Monoclinic HgPb2Br4 from first principles

The starting structure is a calculated one from the Alexandria database (agm005886735).

How was it computed?
Structure relaxed by r2SCAN in our DFT code. Also run on that structure: the hybrid HSE06 (VASP). Relaxed separately: PBEsol (our DFT code).

Computing times, on virtual CPUs of a shared AMD EPYC server
Method | k-points | One run
r2SCAN (our DFT code) | 6×4×6 | 68 s on 1 CPU
r2SCAN (VASP) | 6×4×6 | not given
PBEsol (our DFT code) | 6×4×6 | 45 s on 1 CPU
rSCAN (VASP) | 6×4×6 | not given
DD-RSH-CAM (VASP) | 3×2×3 | not given
HSE06 (VASP) | 4×2×4 | not given
One run is the wall time to compute the 7-atom cell from scratch, at fixed geometry with those k-points, plus any analysis of its bands, orbitals and charges, which differs between methods. One run of DD-RSH-CAM (VASP) leaves out the run for its permittivity. Semilocal runs correct the energies, forces and stresses of HSE06 (VASP) for a coarse k-mesh, and a single run's time leaves them out.

Spin-orbit coupling is left out of the properties listed below, though the crystal holds Hg and Pb. The formation energy's elemental references include the Br2 molecule. The HSE06 k-mesh is coarse, which can put its gap about 0.05 eV off.

Where are the atoms?
The crystal is monoclinic (C2/m). Its primitive cell in fractional coordinates:
a, b, c = 4.453, 8.155, 8.551 Å; α, β, γ = 113.89°, 105.09°, 90°
Br 0.1595 0.8015 0.319
Br 0.8405 0.1985 0.681
Br 0.3602 0.6207 0.7203
Br 0.6398 0.3793 0.2797
Hg 0 0 0
Pb 0.2292 0.2408 0.4584
Pb 0.7708 0.7592 0.5416

What does the calculation predict?
Property | r2SCAN | HSE06 | PBEsol
Band gap (eV) | 1.87 | 2.10 | 1.23
Formation energy (eV/atom) | −0.969 | n/a | −0.830
Volume per atom (Å³) | 38.88 | n/a | 36.64
Bulk modulus (GPa) | n/a | n/a | 10
Harmonic-mean electron mass (m_e) | 0.267 | 0.254 | 0.204
Harmonic-mean hole mass (m_e) | 0.48 | 0.43 | 0.32

In r2SCAN the gap is direct; the valence edge is mainly Hg s and Br p; the conduction edge is mainly Pb p. The hybrid HSE06 in our DFT code has no result, as it relaxes the parent to another structure.

What is known of its stability?
At 0 K, r2SCAN finds no imaginary vibration at the zone centre, though PBEsol finds a vibration that is very soft or unstable.